Relaxed structures: VSn2I6

In VSn2I6, every Sn atom was replaced by Si, Ge or Pb. Each began in the structure of VSn2I6, and the atoms and the lattice relaxed within its symmetry.

VSn2I6 (C2/m), spin-polarized, relaxed in rVV10 (our DFT code):
{"group": "C2/m", "cell": {"a": 16.019, "b": 4.345, "c": 10.275, "beta": 102.58}, "sites": [["I", "4i", 0.0145, 0, 0.2856], ["I", "4i", 0.1245, 0.5, 0.0167], ["I", "4i", 0.1863, 0.5, 0.6564], ["Sn", "4i", 0.1652, 0.5, 0.3335], ["V", "2a", 0, 0, 0]]}

VSn2I6 (C2/m), spin-polarized, relaxed in LDA (CP2K):
{"group": "C2/m", "cell": {"a": 15.711, "b": 4.218, "c": 10.033, "beta": 103.06}, "sites": [["I", "4i", 0.0148, 0, 0.2828], ["I", "4i", 0.1222, 0.5, 0.0178], ["I", "4i", 0.1874, 0.5, 0.6571], ["Sn", "4i", 0.1652, 0.5, 0.334], ["V", "2a", 0, 0, 0]]}

VSi2I6 (C2/m), spin-polarized, relaxed in rVV10 (our DFT code):
{"group": "C2/m", "cell": {"a": 15.301, "b": 4.187, "c": 9.892, "beta": 104.4}, "sites": [["I", "4i", 0.0248, 0, 0.2972], ["I", "4i", 0.1326, 0.5, 0.0237], ["I", "4i", 0.1897, 0.5, 0.6439], ["Si", "4i", 0.1683, 0.5, 0.3343], ["V", "2a", 0, 0, 0]]}

VSi2I6 (C2/m), spin-polarized, relaxed in LDA (CP2K):
{"group": "C2/m", "cell": {"a": 14.996, "b": 4.069, "c": 9.658, "beta": 104.83}, "sites": [["I", "4i", 0.0254, 0, 0.2951], ["I", "4i", 0.1308, 0.5, 0.0248], ["I", "4i", 0.1904, 0.5, 0.6439], ["Si", "4i", 0.1685, 0.5, 0.3347], ["V", "2a", 0, 0, 0]]}

VGe2I6 (C2/m), spin-polarized, relaxed in rVV10 (our DFT code):
{"group": "C2/m", "cell": {"a": 15.452, "b": 4.229, "c": 9.993, "beta": 104.1}, "sites": [["Ge", "4i", 0.1683, 0.5, 0.3338], ["I", "4i", 0.0228, 0, 0.2945], ["I", "4i", 0.1308, 0.5, 0.0212], ["I", "4i", 0.1877, 0.5, 0.6456], ["V", "2a", 0, 0, 0]]}

VGe2I6 (C2/m), spin-polarized, relaxed in LDA (CP2K):
{"group": "C2/m", "cell": {"a": 15.101, "b": 4.104, "c": 9.73, "beta": 104.45}, "sites": [["Ge", "4i", 0.1684, 0.5, 0.3345], ["I", "4i", 0.0233, 0, 0.293], ["I", "4i", 0.1292, 0.5, 0.022], ["I", "4i", 0.1882, 0.5, 0.6456], ["V", "2a", 0, 0, 0]]}

VPb2I6 (C2/m), spin-polarized, relaxed in rVV10 (our DFT code):
{"group": "C2/m", "cell": {"a": 16.155, "b": 4.38, "c": 10.369, "beta": 102.2}, "sites": [["I", "4i", 0.0145, 0, 0.2833], ["I", "4i", 0.1228, 0.5, 0.0128], ["I", "4i", 0.183, 0.5, 0.6533], ["Pb", "4i", 0.1662, 0.5, 0.3321], ["V", "2a", 0, 0, 0]]}

VPb2I6 (C2/m), spin-polarized, relaxed in LDA (CP2K):
{"group": "C2/m", "cell": {"a": 15.827, "b": 4.237, "c": 10.098, "beta": 103.06}, "sites": [["I", "4i", 0.0155, 0, 0.2818], ["I", "4i", 0.1209, 0.5, 0.0146], ["I", "4i", 0.1842, 0.5, 0.654], ["Pb", "4i", 0.1664, 0.5, 0.3333], ["V", "2a", 0, 0, 0]]}

VPb2I6 (C2/m), held on the lattice of VSn2I6, spin-polarized, relaxed in r2SCAN+rVV10 (our DFT code):
{"group": "C2/m", "cell": {"a": 16.106, "b": 4.295, "c": 10.272, "beta": 103.97}, "sites": [["I", "4i", 0.0165, 0, 0.2846], ["I", "4i", 0.1234, 0.5, 0.0146], ["I", "4i", 0.1834, 0.5, 0.6522], ["Pb", "4i", 0.167, 0.5, 0.3324], ["V", "2a", 0, 0, 0]]}

VPb2I6 (C2/m), held on the lattice of VSn2I6, spin-polarized, relaxed in rVV10 (our DFT code):
{"group": "C2/m", "cell": {"a": 16.018, "b": 4.345, "c": 10.274, "beta": 102.59}, "sites": [["I", "4i", 0.0133, 0, 0.2853], ["I", "4i", 0.1241, 0.5, 0.0132], ["I", "4i", 0.1825, 0.5, 0.6564], ["Pb", "4i", 0.166, 0.5, 0.3339], ["V", "2a", 0, 0, 0]]}

VPb2I6 (C2/m), held on the lattice of VSn2I6, spin-polarized, relaxed in LDA (CP2K):
{"group": "C2/m", "cell": {"a": 15.713, "b": 4.219, "c": 10.031, "beta": 103.04}, "sites": [["I", "4i", 0.0147, 0, 0.2832], ["I", "4i", 0.1219, 0.5, 0.0144], ["I", "4i", 0.1835, 0.5, 0.6558], ["Pb", "4i", 0.1665, 0.5, 0.3341], ["V", "2a", 0, 0, 0]]}
